Relaxed structures: BiSb

In BiSb, every Sb atom was replaced by P or As. Each began in the structure of BiSb, and the atoms and the lattice relaxed within its symmetry.

BiAs (R3m), held on the lattice of BiSb, relaxed in PBEsol (GPAW):
{"group": "R3m", "cell": {"a": 4.428, "c": 11.356}, "sites": [["As", "3a", 0, 0, 0.7729], ["Bi", "3a", 0, 0, 0.2271]]}
